Relaxed structures: NaNbSe2

Films of NaNbSe2 with (11-20) faces were cut to different thicknesses. Each has the bulk's composition, and bare surfaces. The in-plane lattice was held at the bulk's, and all atoms relaxed.

The (11-20) surface of NaNbSe2 (P63/mmc), 3.5 Å film, relaxed in PBEsol (VASP):
16
Lattice="14.8846 0 0 0 6.0909 0 0 0 14.7591" pbc="T T F"
Na 0 3.045 6.306
Na 7.442 3.045 6.306
Se 9.371 0.86 6.368
Se 12.956 0.86 6.368
Se 1.929 5.231 6.368
Se 5.514 5.231 6.368
Nb 3.721 0.668 7.369
Nb 11.163 2.377 7.39
Nb 3.721 3.714 7.39
Nb 11.163 5.423 7.369
Se 1.929 2.185 8.391
Se 5.514 2.185 8.391
Se 9.371 3.906 8.391
Se 12.956 3.906 8.391
Na 0 0 8.453
Na 7.442 0 8.453

The (11-20) surface of NaNbSe2 (P63/mmc), 5.3 Å film, relaxed in PBEsol (VASP):
24
Lattice="14.8846 0 0 0 6.0909 0 0 0 16.5182" pbc="T T F"
Se 9.358 0.934 6.283
Se 12.969 0.934 6.283
Na 0 3.045 6.279
Na 7.442 3.045 6.279
Se 1.916 5.157 6.283
Se 5.526 5.157 6.283
Nb 3.721 0.608 6.895
Nb 11.163 5.483 6.895
Na 0 0 8.259
Na 7.442 0 8.259
Nb 11.163 1.626 8.259
Se 2.082 2.239 8.259
Se 5.36 2.239 8.259
Se 9.524 3.852 8.259
Se 12.802 3.852 8.259
Nb 3.721 4.464 8.259
Nb 3.721 0.608 9.623
Nb 11.163 5.483 9.623
Se 9.358 0.934 10.235
Se 12.969 0.934 10.235
Na 0 3.045 10.239
Na 7.442 3.045 10.239
Se 1.916 5.157 10.235
Se 5.526 5.157 10.235

The (11-20) surface of NaNbSe2 (P63/mmc), 7.0 Å film, relaxed in PBEsol (VASP):
32
Lattice="14.8846 0 0 0 6.0909 0 0 0 18.2773" pbc="T T F"
Na 0 3.045 6.097
Na 7.442 3.045 6.097
Se 9.45 1.065 6.437
Se 12.877 1.065 6.437
Se 2.007 5.026 6.437
Se 5.435 5.026 6.437
Nb 3.721 0.643 7.113
Nb 11.163 5.447 7.113
Na 0 0 8.111
Na 7.442 0 8.111
Se 1.974 2.124 8.201
Se 5.468 2.124 8.201
Se 9.416 3.967 8.201
Se 12.911 3.967 8.201
Nb 11.163 2.024 8.317
Nb 3.721 4.067 8.317
Nb 3.721 1.022 9.96
Nb 11.163 5.069 9.96
Se 9.416 0.922 10.077
Se 12.911 0.922 10.077
Se 1.974 5.169 10.077
Se 5.468 5.169 10.077
Na 0 3.045 10.167
Na 7.442 3.045 10.167
Nb 11.163 2.402 11.164
Nb 3.721 3.689 11.164
Se 2.007 1.98 11.841
Se 5.435 1.98 11.841
Se 9.45 4.111 11.841
Se 12.877 4.111 11.841
Na 0 0 12.18
Na 7.442 0 12.18

The (11-20) surface of NaNbSe2 (P63/mmc), 8.8 Å film, relaxed in PBEsol (VASP):
40
Lattice="14.8846 0 0 0 6.0909 0 0 0 20.0364" pbc="T T F"
Se 9.336 0.959 6.21
Se 12.99 0.959 6.21
Na 0 3.045 6.17
Na 7.442 3.045 6.17
Se 1.894 5.132 6.21
Se 5.548 5.132 6.21
Nb 3.721 0.444 6.968
Nb 11.163 5.647 6.968
Na 0 0 8.056
Na 7.442 0 8.056
Se 2.13 2.172 8.199
Se 5.312 2.172 8.199
Se 9.572 3.919 8.199
Se 12.754 3.919 8.199
Nb 11.163 1.735 8.419
Nb 3.721 4.356 8.419
Se 9.328 0.932 10.018
Se 12.999 0.932 10.018
Nb 3.721 0.964 10.018
Na 0 3.045 10.018
Na 7.442 3.045 10.018
Nb 11.163 5.127 10.018
Se 1.885 5.159 10.018
Se 5.557 5.159 10.018
Nb 11.163 1.735 11.617
Nb 3.721 4.356 11.617
Se 2.13 2.172 11.837
Se 5.312 2.172 11.837
Se 9.572 3.919 11.837
Se 12.754 3.919 11.837
Na 0 0 11.98
Na 7.442 0 11.98
Nb 3.721 0.444 13.068
Nb 11.163 5.647 13.068
Se 9.336 0.959 13.826
Se 12.99 0.959 13.826
Se 1.894 5.132 13.826
Se 5.548 5.132 13.826
Na 0 3.045 13.866
Na 7.442 3.045 13.866
